Relaxed structures: HfSe2

Biaxial strain was applied to HfSe2 in the (0001) plane. Positive strain is tensile. The atoms and the rest of the lattice relaxed, so that the only stress is the imposed one.

HfSe2 (P-3m1), relaxed in LDA (Quantum ESPRESSO):
{"group": "P-3m1", "cell": {"a": 3.68, "c": 5.987}, "sites": [["Hf", "1a", 0, 0, 0], ["Se", "2d", "1/3", "2/3", 0.2623]]}

HfSe2 (P-3m1), -0.5% biaxial strain in the (0001) plane, relaxed in PBE+D3(BJ) (GPAW):
{"group": "P-3m1", "cell": {"a": 3.697, "c": 6.078}, "sites": [["Hf", "1a", 0, 0, 0], ["Se", "2d", "1/3", "2/3", 0.2626]]}

HfSe2 (P-3m1), -0.5% biaxial strain in the (0001) plane, relaxed in r2SCAN+rVV10 (VASP):
{"group": "P-3m1", "cell": {"a": 3.73, "c": 6.224}, "sites": [["Hf", "1a", 0, 0, 0], ["Se", "2d", "1/3", "2/3", 0.2513]]}

HfSe2 (P-3m1), -0.5% biaxial strain in the (0001) plane, relaxed in vdW-DF2 (SIESTA):
{"group": "P-3m1", "cell": {"a": 3.871, "c": 6.425}, "sites": [["Hf", "1a", 0, 0, 0], ["Se", "2d", "1/3", "2/3", 0.2455]]}

HfSe2 (P-3m1), +0.5% biaxial strain in the (0001) plane, relaxed in PBE+D3(BJ) (GPAW):
{"group": "P-3m1", "cell": {"a": 3.734, "c": 6.054}, "sites": [["Hf", "1a", 0, 0, 0], ["Se", "2d", "1/3", "2/3", 0.2609]]}

HfSe2 (P-3m1), +0.5% biaxial strain in the (0001) plane, relaxed in r2SCAN+rVV10 (VASP):
{"group": "P-3m1", "cell": {"a": 3.768, "c": 6.195}, "sites": [["Hf", "1a", 0, 0, 0], ["Se", "2d", "1/3", "2/3", 0.2499]]}

HfSe2 (P-3m1), +0.5% biaxial strain in the (0001) plane, relaxed in vdW-DF2 (SIESTA):
{"group": "P-3m1", "cell": {"a": 3.91, "c": 6.394}, "sites": [["Hf", "1a", 0, 0, 0], ["Se", "2d", "1/3", "2/3", 0.2442]]}

HfSe2 (P-3m1), +1% biaxial strain in the (0001) plane, relaxed in PBE+D3(BJ) (GPAW):
{"group": "P-3m1", "cell": {"a": 3.753, "c": 6.042}, "sites": [["Hf", "1a", 0, 0, 0], ["Se", "2d", "1/3", "2/3", 0.2601]]}

HfSe2 (P-3m1), +1% biaxial strain in the (0001) plane, relaxed in LDA (Quantum ESPRESSO):
{"group": "P-3m1", "cell": {"a": 3.717, "c": 5.963}, "sites": [["Hf", "1a", 0, 0, 0], ["Se", "2d", "1/3", "2/3", 0.2605]]}

HfSe2 (P-3m1), +1% biaxial strain in the (0001) plane, relaxed in r2SCAN+rVV10 (VASP):
{"group": "P-3m1", "cell": {"a": 3.787, "c": 6.18}, "sites": [["Hf", "1a", 0, 0, 0], ["Se", "2d", "1/3", "2/3", 0.2491]]}

HfSe2 (P-3m1), +1% biaxial strain in the (0001) plane, relaxed in vdW-DF2 (SIESTA):
{"group": "P-3m1", "cell": {"a": 3.929, "c": 6.381}, "sites": [["Hf", "1a", 0, 0, 0], ["Se", "2d", "1/3", "2/3", 0.2434]]}

HfSe2 (P-3m1), +1% biaxial strain in the (0001) plane, other dimensions held, relaxed in PBE+D3(BJ) (GPAW):
{"group": "P-3m1", "cell": {"a": 3.753, "c": 6.066}, "sites": [["Hf", "1a", 0, 0, 0], ["Se", "2d", "1/3", "2/3", 0.2592]]}

HfSe2 (P-3m1), +1% biaxial strain in the (0001) plane, other dimensions held, relaxed in r2SCAN+rVV10 (VASP):
{"group": "P-3m1", "cell": {"a": 3.787, "c": 6.21}, "sites": [["Hf", "1a", 0, 0, 0], ["Se", "2d", "1/3", "2/3", 0.2481]]}

HfSe2 (P-3m1), +1% biaxial strain in the (0001) plane, other dimensions held, relaxed in vdW-DF2 (SIESTA):
{"group": "P-3m1", "cell": {"a": 3.929, "c": 6.41}, "sites": [["Hf", "1a", 0, 0, 0], ["Se", "2d", "1/3", "2/3", 0.2424]]}
